Computed properties of Hf3VSi4Ge4 (C222)

Hf3VSi4Ge4 was modelled from TiSi2 (Fddd) by making a 1 + 1 superlattice of Si and Ge (100) planes, then replacing Ti by V, then replacing 75% of the V by Hf in an ordered pattern.

Method
PBEsol: plane-wave DFT (VASP), gave the structure
SevenNet-0: machine-learned potential, relaxed for itself

Computing times, on virtual CPUs of a shared server
Method | k-points | One run
PBEsol (VASP) | 6×5×5 | 5.4 min on 2 CPUs
LAK (VASP) | 6×5×5 | 5.2 min on 4 CPUs
SevenNet-0 | n/a | under 1 s on 1 CPU
One run is the wall time to compute the 12-atom cell from scratch, at fixed geometry with those k-points, plus any analysis of its bands, orbitals and charges, which differs between methods.

The density of states is a broadened average over interpolated bands, and can be 20% or more from the value at the Fermi level itself.

Structure
The crystal is orthorhombic (C222). Its primitive cell in POSCAR format:
Hf3VSi4Ge4
1.0
0 0 4.9988
0.2321 -6.1363 0
6.1406 0.02 0
Ge Si V Hf
4 4 1 3
Direct
0.5 0.6668 0.3332
0 0.1572 0.8428
0.5 0.3332 0.6668
0 0.8428 0.1572
0.7424 0.1538 0.3309
0.2576 0.6691 0.8462
0.7424 0.8462 0.6691
0.2576 0.3309 0.1538
0.5 0 0
0 0.5 0.5
0.7517 0.5 0
0.2483 0 0.5

Stability
At 0 K, SevenNet-0 finds no imaginary vibration in a supercell of 24 atoms. Its PBEsol energy of mixing from VSiGe and HfSiGe in the F222 structure is +22 meV/atom.

Properties
Property | Method and value
Formation energy (eV/atom) | PBEsol gives −0.495, SevenNet-0 gives −0.431
Volume per atom (Å³) | PBEsol gives 15.70, SevenNet-0 gives 16.14
Bulk modulus (GPa) | SevenNet-0 gives 140
Density of states within 0.4 eV of E_F (states/eV per atom) | PBEsol gives 0.30

It has no band gap in PBEsol, and the states at the Fermi level are mainly Hf d and V d.